Relaxed structures: Ti6PdBi

In Ti6PdBi, one Bi atom in 4 was replaced by Ge, Sb or Pb. All runs used one cell of 32 atoms, in which the atoms and the lattice relaxed.

Ti6PdBi (Pm-3), relaxed in r2SCAN+SOC:
{"group": "Pm-3", "cell": {"a": 5.16}, "sites": [["Bi", "1b", 0.5, 0.5, 0.5], ["Pd", "1a", 0, 0, 0], ["Ti", "6g", 0, 0.239, 0.5]]}

Ti6PdBi (Pm-3), relaxed in HSE06:
{"group": "Pm-3", "cell": {"a": 5.147}, "sites": [["Bi", "1b", 0.5, 0.5, 0.5], ["Pd", "1a", 0, 0, 0], ["Ti", "6g", 0, 0.2396, 0.5]]}

Ge substituting for Bi in Ti6PdBi (Pm-3), 1 in 4, relaxed in r2SCAN:
{"group": "Im-3", "cell": {"a": 10.264}, "sites": [["Bi", "6b", 0, 0, 0.5], ["Ge", "2a", 0, 0, 0], ["Pd", "8c", 0.25, 0.25, 0.25], ["Ti", "24g", 0, 0.1274, 0.2426], ["Ti", "24g", 0, 0.3682, 0.2504]]}

Ge substituting for Bi in Ti6PdBi (Pm-3), 1 in 4, relaxed in PBEsol:
{"group": "Im-3", "cell": {"a": 10.166}, "sites": [["Bi", "6b", 0, 0, 0.5], ["Ge", "2a", 0, 0, 0], ["Pd", "8c", 0.25, 0.25, 0.25], ["Ti", "24g", 0, 0.1273, 0.2424], ["Ti", "24g", 0, 0.3679, 0.2505]]}

Ge substituting for Bi in Ti6PdBi (Pm-3), 1 in 4, relaxed in r2SCAN+SOC:
{"group": "Im-3", "cell": {"a": 10.26}, "sites": [["Bi", "6b", 0, 0, 0.5], ["Ge", "2a", 0, 0, 0], ["Pd", "8c", 0.25, 0.25, 0.25], ["Ti", "24g", 0, 0.1275, 0.2426], ["Ti", "24g", 0, 0.3683, 0.2504]]}

Ge substituting for Bi in Ti6PdBi (Pm-3), 1 in 4, relaxed in HSE06:
{"group": "Im-3", "cell": {"a": 10.24}, "sites": [["Bi", "6b", 0, 0, 0.5], ["Ge", "2a", 0, 0, 0], ["Pd", "8c", 0.25, 0.25, 0.25], ["Ti", "24g", 0, 0.1277, 0.2429], ["Ti", "24g", 0, 0.3686, 0.2503]]}

Sb substituting for Bi in Ti6PdBi (Pm-3), 1 in 4, relaxed in r2SCAN:
{"group": "Im-3", "cell": {"a": 10.304}, "sites": [["Bi", "6b", 0, 0, 0.5], ["Pd", "8c", 0.25, 0.25, 0.25], ["Sb", "2a", 0, 0, 0], ["Ti", "24g", 0, 0.1296, 0.2472], ["Ti", "24g", 0, 0.3691, 0.2503]]}

Sb substituting for Bi in Ti6PdBi (Pm-3), 1 in 4, relaxed in PBEsol:
{"group": "Im-3", "cell": {"a": 10.207}, "sites": [["Bi", "6b", 0, 0, 0.5], ["Pd", "8c", 0.25, 0.25, 0.25], ["Sb", "2a", 0, 0, 0], ["Ti", "24g", 0, 0.1296, 0.2472], ["Ti", "24g", 0, 0.3689, 0.2503]]}

Sb substituting for Bi in Ti6PdBi (Pm-3), 1 in 4, relaxed in r2SCAN+SOC:
{"group": "Im-3", "cell": {"a": 10.3}, "sites": [["Bi", "6b", 0, 0, 0.5], ["Pd", "8c", 0.25, 0.25, 0.25], ["Sb", "2a", 0, 0, 0], ["Ti", "24g", 0, 0.1296, 0.2473], ["Ti", "24g", 0, 0.3692, 0.2503]]}

Sb substituting for Bi in Ti6PdBi (Pm-3), 1 in 4, relaxed in HSE06:
{"group": "Im-3", "cell": {"a": 10.274}, "sites": [["Bi", "6b", 0, 0, 0.5], ["Pd", "8c", 0.25, 0.25, 0.25], ["Sb", "2a", 0, 0, 0], ["Ti", "24g", 0, 0.1294, 0.2472], ["Ti", "24g", 0, 0.3695, 0.2503]]}

Pb substituting for Bi in Ti6PdBi (Pm-3), 1 in 4, relaxed in r2SCAN:
{"group": "Im-3", "cell": {"a": 10.321}, "sites": [["Bi", "6b", 0, 0, 0.5], ["Pb", "2a", 0, 0, 0], ["Pd", "8c", 0.25, 0.25, 0.25], ["Ti", "24g", 0, 0.1301, 0.2493], ["Ti", "24g", 0, 0.3693, 0.2498]]}

Pb substituting for Bi in Ti6PdBi (Pm-3), 1 in 4, relaxed in PBEsol:
{"group": "Im-3", "cell": {"a": 10.224}, "sites": [["Bi", "6b", 0, 0, 0.5], ["Pb", "2a", 0, 0, 0], ["Pd", "8c", 0.25, 0.25, 0.25], ["Ti", "24g", 0, 0.1303, 0.2494], ["Ti", "24g", 0, 0.3691, 0.2499]]}

Pb substituting for Bi in Ti6PdBi (Pm-3), 1 in 4, relaxed in r2SCAN+SOC:
{"group": "Im-3", "cell": {"a": 10.316}, "sites": [["Bi", "6b", 0, 0, 0.5], ["Pb", "2a", 0, 0, 0], ["Pd", "8c", 0.25, 0.25, 0.25], ["Ti", "24g", 0, 0.1301, 0.2492], ["Ti", "24g", 0, 0.3693, 0.2498]]}

Pb substituting for Bi in Ti6PdBi (Pm-3), 1 in 4, relaxed in HSE06:
{"group": "Im-3", "cell": {"a": 10.295}, "sites": [["Bi", "6b", 0, 0, 0.5], ["Pb", "2a", 0, 0, 0], ["Pd", "8c", 0.25, 0.25, 0.25], ["Ti", "24g", 0, 0.13, 0.2493], ["Ti", "24g", 0, 0.3695, 0.2497]]}
